Relaxed structures: Cd4Zn3SeTe6

One point defect at a time was put into Cd4Zn3SeTe6: Cd vacancy (site 1 of 4); Te-on-Cd antisite (site 1 of 4); Te vacancy (site 4 of 6). The perfect cell has 42 atoms. Its lattice was held, and the atoms relaxed.

Cd4Zn3SeTe6 (R3m), relaxed in r2SCAN+D4:
{"group": "R3m", "cell": {"a": 4.433, "c": 76.526}, "sites": [["Cd", "3a", 0, 0, 0.1396], ["Cd", "3a", 0, 0, 0.2865], ["Cd", "3a", 0, 0, 0.4279], ["Cd", "3a", 0, 0, 0.8572], ["Se", "3a", 0, 0, 0.1052], ["Te", "3a", 0, 0, 0.2497], ["Te", "3a", 0, 0, 0.3909], ["Te", "3a", 0, 0, 0.5381], ["Te", "3a", 0, 0, 0.6791], ["Te", "3a", 0, 0, 0.8205], ["Te", "3a", 0, 0, 0.9674], ["Zn", "3a", 0, 0, 0.0018], ["Zn", "3a", 0, 0, 0.5725], ["Zn", "3a", 0, 0, 0.7136]]}

A neutral Cd vacancy (site 1 of 4) in Cd4Zn3SeTe6 (R3m), 42-atom cell, relaxed in r2SCAN:
41
Lattice="6.6796 3.8565 0 0 7.7129 0 0 -2.571 25.5931" pbc="T T T"
Te 2.216 1.278 0.876
Te 0.011 5.134 0.876
Te 4.453 5.153 0.877
Zn 2.219 1.281 3.524
Zn 0.008 5.138 3.524
Zn 4.453 5.152 3.525
Te 0 2.572 4.38
Te 4.453 2.571 4.357
Te 2.227 6.428 4.38
Cd 0 2.573 7.224
Cd 4.453 2.571 7.208
Cd 2.227 6.429 7.224
Se 2.229 3.857 8.069
Se 6.677 3.857 8.069
Se 4.453 7.717 8.071
Cd 2.229 3.857 10.723
Cd 6.678 3.857 10.723
Cd 4.453 7.717 10.726
Te 2.224 1.287 11.844
Te 0.002 5.143 11.844
Te 4.453 5.144 11.845
Cd 2.228 1.285 14.683
Cd 4.453 5.145 14.684
Cd 6.678 8.997 14.683
Te 0 2.572 15.792
Te 4.453 2.57 15.792
Te 2.227 6.428 15.792
Zn 4.453 2.499 18.494
Zn 2.288 6.463 18.494
Zn 6.618 6.463 18.494
Te 0 0 19.25
Te 2.226 3.856 19.25
Te 4.453 7.713 19.38
Cd 0 -0.003 22.146
Cd 2.227 3.854 22.146
Te 2.469 1.143 22.976
Te 4.453 5.419 22.977
Te 6.437 8.856 22.976
Zn 2.232 1.281 25.585
Zn 4.453 5.146 25.586
Zn 6.674 8.994 25.585

A neutral Cd vacancy (site 1 of 4) in Cd4Zn3SeTe6 (R3m), 42-atom cell, relaxed in PBEsol:
41
Lattice="6.6236 3.8241 0 0 7.6482 0 0 -2.5494 25.3468" pbc="T T T"
Te 2.195 1.267 0.842
Te 0.013 5.091 0.842
Te 4.416 5.113 0.843
Zn 2.199 1.269 3.476
Zn 0.009 5.093 3.476
Zn 4.416 5.108 3.476
Te 0 2.549 4.327
Te 4.416 2.549 4.302
Te 2.208 6.373 4.327
Cd 0 2.549 7.15
Cd 4.416 2.548 7.131
Cd 2.208 6.373 7.15
Se 2.211 3.822 7.99
Se 6.621 3.822 7.99
Se 4.416 7.651 7.992
Cd 2.21 3.823 10.626
Cd 6.621 3.823 10.626
Cd 4.416 7.651 10.628
Te 2.206 1.275 11.742
Te 0.002 5.099 11.742
Te 4.416 5.1 11.742
Cd 2.208 1.276 14.555
Cd 0 5.1 14.555
Cd 4.416 5.101 14.556
Te 4.416 2.547 15.66
Te 2.211 6.377 15.66
Te 6.621 6.377 15.66
Zn 4.416 2.476 18.342
Zn 2.274 6.413 18.342
Zn 6.558 6.413 18.342
Te 0 0.002 19.079
Te 2.208 3.826 19.079
Te 4.416 7.65 19.261
Cd -0.001 -0.003 21.956
Cd 2.209 3.821 21.956
Te 2.489 1.11 22.717
Te 4.416 5.421 22.718
Te 6.342 8.758 22.717
Zn 2.216 1.269 25.31
Zn 4.416 5.107 25.312
Zn 6.615 8.918 25.31

A neutral Cd vacancy (site 1 of 4) in Cd4Zn3SeTe6 (R3m), 42-atom cell, relaxed in r2SCAN+D4:
41
Lattice="6.6492 3.8389 0 0 7.6778 0 0 -2.5593 25.5086" pbc="T T T"
Te 2.204 1.272 0.866
Te 0.013 5.111 0.866
Te 4.433 5.132 0.866
Zn 2.208 1.275 3.506
Zn 0.009 5.113 3.506
Zn 4.433 5.128 3.506
Te 4.433 2.559 4.336
Te 0 2.559 4.361
Te 2.216 6.398 4.361
Cd 0 2.56 7.196
Cd 4.433 2.559 7.177
Cd 2.217 6.399 7.196
Se 2.219 3.838 8.04
Se 6.646 3.838 8.04
Se 4.433 7.682 8.042
Cd 2.219 3.838 10.686
Cd 6.647 3.838 10.686
Cd 4.433 7.681 10.688
Te 2.214 1.28 11.811
Te 0.002 5.119 11.811
Te 4.433 5.12 11.811
Cd 2.217 1.28 14.638
Cd 4.433 5.121 14.639
Cd 6.648 8.957 14.638
Te 4.433 2.558 15.752
Te 2.218 6.4 15.753
Te 6.648 6.4 15.753
Zn 4.433 2.485 18.445
Zn 2.282 6.437 18.444
Zn 6.584 6.437 18.444
Te 0 0.001 19.191
Te 2.216 3.84 19.191
Te 4.433 7.679 19.346
Cd 0 -0.002 22.077
Cd 2.217 3.837 22.077
Te 2.474 1.129 22.89
Te 4.433 5.414 22.891
Te 6.391 8.807 22.89
Zn 2.224 1.275 25.492
Zn 4.433 5.127 25.493
Zn 6.641 8.952 25.492

A neutral Te-on-Cd antisite (site 1 of 4) in Cd4Zn3SeTe6 (R3m), 42-atom cell, relaxed in r2SCAN:
42
Lattice="6.6798 3.8568 0 0.0003 7.7129 0 -0.0002 -2.571 25.5931" pbc="T T T"
Zn 2.016 3.978 0.139
Zn 6.516 3.936 0.289
Zn 4.302 7.815 0.288
Te 2.074 1.386 1.022
Te 4.289 5.224 1.022
Te 6.523 9.089 1.052
Zn 2.115 1.349 3.663
Zn 4.342 5.208 3.664
Zn 6.565 9.065 3.691
Te 4.339 2.638 4.471
Te 2.119 6.491 4.469
Te 6.572 6.488 4.467
Cd 4.385 2.616 7.298
Cd 2.158 6.463 7.296
Cd 6.621 6.46 7.293
Se 2.16 3.895 8.093
Se 6.615 3.892 8.092
Se 4.392 7.749 8.066
Cd 2.199 3.874 10.733
Cd 6.652 3.873 10.731
Cd 4.434 7.726 10.696
Te 2.216 1.293 11.778
Te 4.428 5.165 11.789
Te 6.648 9.011 11.79
Cd 2.306 1.24 14.576
Cd 0.01 5.11 14.594
Cd 4.486 5.151 14.592
Te 0.08 2.525 15.623
Te 4.49 2.586 15.668
Te 2.233 6.389 15.668
Zn 0.071 2.531 18.257
Zn 4.47 2.628 18.308
Zn 2.187 6.385 18.308
Te 4.478 7.7 18.798
Te 0.022 -0.007 19.19
Te 2.244 3.842 19.191
Te 5.288 7.232 21.676
Cd 0.212 0.084 22.031
Cd 2.26 3.631 22.031
Te 2.458 1.152 23.211
Te 4.531 4.933 23.234
Te 0.221 5.18 23.235

A neutral Te-on-Cd antisite (site 1 of 4) in Cd4Zn3SeTe6 (R3m), 42-atom cell, relaxed in PBEsol:
42
Lattice="6.6237 3.8244 0 0.0003 7.6482 0 -0.0001 -2.5494 25.3468" pbc="T T T"
Zn 1.992 3.949 0.125
Zn 6.446 3.91 0.274
Zn 4.254 7.761 0.272
Te 2.043 1.384 1.002
Te 4.24 5.189 1.002
Te 6.462 9.017 1.029
Zn 2.096 1.339 3.627
Zn 4.304 5.167 3.626
Zn 6.51 8.99 3.651
Te 4.301 2.618 4.423
Te 2.099 6.438 4.423
Te 6.515 6.435 4.421
Cd 4.349 2.593 7.227
Cd 2.141 6.408 7.226
Cd 6.567 6.405 7.222
Se 2.143 3.861 8.016
Se 6.561 3.859 8.014
Se 4.356 7.684 7.986
Cd 2.182 3.84 10.635
Cd 6.598 3.84 10.633
Cd 4.4 7.66 10.595
Te 2.2 1.28 11.669
Te 4.392 5.121 11.681
Te 6.594 8.935 11.683
Cd 2.291 1.226 14.44
Cd 0.017 5.066 14.458
Cd 4.453 5.1 14.457
Te 0.083 2.501 15.475
Te 4.457 2.558 15.527
Te 2.222 6.333 15.527
Zn 0.074 2.505 18.09
Zn 4.428 2.616 18.149
Zn 2.155 6.328 18.148
Te 4.437 7.635 18.608
Te 0.018 -0.001 19.02
Te 2.217 3.808 19.019
Te 5.256 7.166 21.445
Cd 0.22 0.122 21.831
Cd 2.212 3.571 21.83
Te 2.503 1.104 22.975
Te 4.476 4.873 22.999
Te 0.229 5.16 23.002

A neutral Te-on-Cd antisite (site 1 of 4) in Cd4Zn3SeTe6 (R3m), 42-atom cell, relaxed in r2SCAN+D4:
42
Lattice="6.6494 3.8392 0 0.0003 7.6778 0 -0.0002 -2.5593 25.5086" pbc="T T T"
Zn 2.003 3.963 0.137
Zn 6.478 3.922 0.288
Zn 4.276 7.786 0.287
Te 2.058 1.384 1.018
Te 4.263 5.205 1.018
Te 6.49 9.05 1.047
Zn 2.104 1.344 3.651
Zn 4.32 5.185 3.651
Zn 6.535 9.024 3.677
Te 4.318 2.628 4.454
Te 2.107 6.463 4.453
Te 6.54 6.459 4.451
Cd 4.365 2.605 7.27
Cd 2.147 6.434 7.269
Cd 6.591 6.43 7.266
Se 4.372 7.715 8.033
Se 2.15 3.877 8.065
Se 6.585 3.875 8.063
Cd 2.187 3.857 10.696
Cd 6.62 3.856 10.694
Cd 4.412 7.691 10.653
Te 2.205 1.287 11.741
Te 4.406 5.144 11.751
Te 6.615 8.97 11.753
Cd 2.3 1.232 14.527
Cd 0.007 5.085 14.545
Cd 4.466 5.131 14.543
Te 0.082 2.512 15.576
Te 4.469 2.577 15.62
Te 2.22 6.358 15.621
Zn 0.068 2.52 18.201
Zn 4.446 2.619 18.252
Zn 2.172 6.357 18.252
Te 4.451 7.668 18.734
Te 0.018 -0.006 19.131
Te 2.231 3.826 19.131
Te 5.274 7.193 21.599
Cd 0.226 0.079 21.958
Cd 2.261 3.604 21.958
Te 2.472 1.132 23.136
Te 4.52 4.905 23.161
Te 0.228 5.151 23.162

A neutral Te vacancy (site 4 of 6) in Cd4Zn3SeTe6 (R3m), 42-atom cell, relaxed in r2SCAN:
41
Lattice="6.6796 3.8565 0 0 7.7129 0 0 -2.571 25.5931" pbc="T T T"
Zn 0 0.001 0.124
Zn 2.227 3.859 0.131
Zn 4.453 7.716 0.131
Te 2.224 1.284 0.985
Te 0 5.132 0.992
Te 4.455 5.141 0.985
Zn 2.211 1.248 3.651
Zn 0 5.084 3.663
Zn 4.469 5.104 3.651
Te 4.456 2.527 4.496
Te 2.224 6.383 4.496
Te 0 2.502 4.568
Cd 4.533 2.51 7.341
Cd 2.147 6.367 7.341
Cd 0 2.295 7.462
Se 2.21 3.754 8.125
Se 4.469 7.611 8.125
Se 0 -0.223 8.496
Cd 2.511 3.731 10.717
Cd 4.168 7.587 10.717
Cd 0 -0.921 11.345
Te 2.072 1.245 11.871
Te 4.608 5.102 11.871
Cd 0 5.406 13.837
Cd 2.253 1.461 14.736
Cd 4.426 5.317 14.736
Te 0 2.942 15.476
Te 4.6 2.669 15.585
Te 2.08 6.525 15.585
Zn 4.497 2.686 18.238
Zn 0 2.781 18.162
Zn 2.183 6.543 18.238
Te 0 0.181 19.073
Te 2.245 3.972 19.078
Te 4.435 7.829 19.078
Cd 0 0.076 21.919
Cd 2.225 3.908 21.923
Cd 4.455 7.765 21.923
Te 2.231 1.337 23.066
Te 0 5.202 23.051
Te 4.448 5.193 23.066

A neutral Te vacancy (site 4 of 6) in Cd4Zn3SeTe6 (R3m), 42-atom cell, relaxed in PBEsol:
41
Lattice="6.6236 3.8241 0 0 7.6482 0 0 -2.5494 25.3468" pbc="T T T"
Zn 0 0.001 0.121
Zn 2.208 3.828 0.131
Zn 4.416 7.652 0.131
Te 2.206 1.275 0.976
Te 0 5.091 0.986
Te 4.418 5.099 0.976
Zn 2.194 1.239 3.627
Zn 0 5.042 3.644
Zn 4.429 5.064 3.627
Te 0 2.483 4.535
Te 4.417 2.509 4.466
Te 2.206 6.333 4.466
Cd 4.486 2.497 7.291
Cd 2.137 6.321 7.291
Cd 0 2.295 7.404
Se 2.19 3.734 8.067
Se 4.434 7.558 8.067
Se 0 -0.21 8.427
Cd 2.447 3.728 10.657
Cd 4.176 7.552 10.657
Cd 0 -0.922 11.198
Te 2.03 1.224 11.757
Te 4.594 5.049 11.757
Cd 0 5.344 13.669
Cd 2.232 1.44 14.584
Cd 4.392 5.265 14.584
Te 0 2.924 15.311
Te 4.575 2.629 15.411
Te 2.049 6.453 15.411
Zn 0 2.75 17.98
Zn 4.461 2.652 18.05
Zn 2.162 6.476 18.05
Te 0 0.174 18.877
Te 2.23 3.928 18.884
Te 4.393 7.753 18.884
Cd 0 0.076 21.698
Cd 2.208 3.875 21.704
Cd 4.416 7.699 21.704
Te 2.212 1.326 22.835
Te 4.411 5.15 22.835
Te 0 5.159 22.818

A neutral Te vacancy (site 4 of 6) in Cd4Zn3SeTe6 (R3m), 42-atom cell, relaxed in r2SCAN+D4:
41
Lattice="6.6492 3.8389 0 0 7.6778 0 0 -2.5593 25.5086" pbc="T T T"
Zn 0 0 0.125
Zn 2.216 3.842 0.134
Zn 4.433 7.681 0.134
Te 2.214 1.279 0.987
Te 0 5.111 0.998
Te 4.435 5.118 0.987
Zn 2.203 1.25 3.647
Zn 4.447 5.089 3.647
Zn 0 5.07 3.667
Te 4.433 2.526 4.499
Te 2.217 6.365 4.499
Te 0 2.5 4.562
Cd 4.498 2.517 7.341
Cd 2.152 6.356 7.341
Cd 0 2.322 7.448
Se 2.192 3.763 8.14
Se 4.457 7.602 8.14
Se 0 -0.198 8.467
Cd 2.378 3.794 10.753
Cd 4.271 7.633 10.753
Cd 0 -0.933 11.253
Te 2.056 1.234 11.813
Te 4.593 5.073 11.813
Cd 0 5.337 13.754
Cd 2.238 1.431 14.661
Cd 4.411 5.27 14.661
Te 0 2.911 15.417
Te 4.587 2.627 15.505
Te 2.062 6.466 15.505
Zn 0 2.75 18.094
Zn 4.48 2.651 18.156
Zn 2.17 6.49 18.156
Te 0 0.161 18.995
Te 2.239 3.934 19.001
Te 4.41 7.773 19.001
Cd 0 0.066 21.835
Cd 2.217 3.882 21.84
Cd 4.432 7.721 21.84
Te 2.22 1.324 22.989
Te 0 5.169 22.972
Te 4.43 5.163 22.989
